Relaxed structures: CrSCl

Sheets with different numbers of (0001) layers were taken from layered CrSCl, stacked as in the bulk. Each sheet stands free in vacuum, and its atoms and in-plane lattice relaxed.

CrSCl (P3m1), spin-polarized, relaxed in rVV10 (VASP):
{"group": "P3m1", "cell": {"a": 3.458, "c": 5.748}, "sites": [["Cl", "1c", "2/3", "1/3", 0.7388], ["Cr", "1a", 0, 0, 0.0013], ["S", "1b", "1/3", "2/3", 0.2162]]}

CrSCl (P3m1), spin-polarized, relaxed in LDA (our DFT code):
{"group": "P3m1", "cell": {"a": 3.34, "c": 5.63}, "sites": [["Cl", "1c", "2/3", "1/3", 0.7393], ["Cr", "1a", 0, 0, 0.0011], ["S", "1b", "1/3", "2/3", 0.2159]]}

A sheet of CrSCl (P3m1), 1 layer, spin-polarized, relaxed in rVV10 (VASP):
3
Lattice="3.4493 0 0 -1.7246 2.9872 0 0 0 15.7414" pbc="T T F"
Cl 1.725 0.996 6.485
Cr 0 0 8.013
S 0 1.991 9.251

A sheet of CrSCl (P3m1), 1 layer, spin-polarized, relaxed in LDA (our DFT code):
3
Lattice="3.3304 0 0 -1.6652 2.8842 0 0 0 15.7414" pbc="T T F"
Cl 1.665 0.961 6.522
Cr 0 0 8.009
S 0 1.923 9.219

A sheet of CrSCl (P3m1), 1 layer, spin-polarized, relaxed in r2SCAN+rVV10 (our DFT code):
3
Lattice="3.4193 0 0 -1.7096 2.9612 0 0 0 15.7414" pbc="T T F"
Cl 1.71 0.987 6.505
Cr 0 0 8.003
S 0 1.974 9.241

A sheet of CrSCl (P3m1), 2 layers, spin-polarized, relaxed in rVV10 (VASP):
6
Lattice="3.4511 0 0 -1.7255 2.9887 0 0 0 21.5026" pbc="T T F"
Cl 1.726 0.996 6.462
Cr 0 0 7.989
S 0 1.992 9.226
Cl 1.726 0.996 12.274
Cr 0 0 13.797
S 0 1.992 15.034

A sheet of CrSCl (P3m1), 2 layers, spin-polarized, relaxed in LDA (our DFT code):
6
Lattice="3.3337 0 0 -1.6669 2.8871 0 0 0 21.5026" pbc="T T F"
Cl 1.667 0.962 6.584
Cr 0 0 8.07
S 0 1.925 9.28
Cl 1.667 0.962 12.224
Cr 0 0 13.707
S 0 1.925 14.917

A sheet of CrSCl (P3m1), 2 layers, spin-polarized, relaxed in r2SCAN+rVV10 (our DFT code):
6
Lattice="3.4203 0 0 -1.7102 2.9621 0 0 0 21.5026" pbc="T T F"
Cl 1.71 0.987 6.457
Cr 0 0 7.955
S 0 1.975 9.192
Cl 1.71 0.987 12.317
Cr 0 0 13.812
S 0 1.975 15.049

A sheet of CrSCl (P3m1), 3 layers, spin-polarized, relaxed in rVV10 (VASP):
9
Lattice="3.4524 0 0 -1.7262 2.9899 0 0 0 27.2637" pbc="T T F"
Cl 1.726 0.997 6.457
Cr 0 0 7.984
S 0 1.993 9.219
Cl 1.726 0.997 12.252
Cr 0 0 13.774
S 0 1.993 15.009
Cl 1.726 0.997 18.041
Cr 0 0 19.563
S 0 1.993 20.8

A sheet of CrSCl (P3m1), 3 layers, spin-polarized, relaxed in LDA (our DFT code):
9
Lattice="3.3349 0 0 -1.6675 2.8881 0 0 0 27.2637" pbc="T T F"
Cl 1.667 0.963 6.647
Cr 0 0 8.132
S 0 1.925 9.341
Cl 1.667 0.963 12.286
Cr 0 0 13.769
S 0 1.925 14.979
Cl 1.667 0.963 17.923
Cr 0 0 19.406
S 0 1.925 20.615

A sheet of CrSCl (P3m1), 3 layers, spin-polarized, relaxed in r2SCAN+rVV10 (our DFT code):
9
Lattice="3.4208 0 0 -1.7104 2.9625 0 0 0 27.2637" pbc="T T F"
Cl 1.71 0.987 6.417
Cr 0 0 7.914
S 0 1.975 9.151
Cl 1.71 0.987 12.269
Cr 0 0 13.764
S 0 1.975 15
Cl 1.71 0.987 18.119
Cr 0 0 19.613
S 0 1.975 20.851
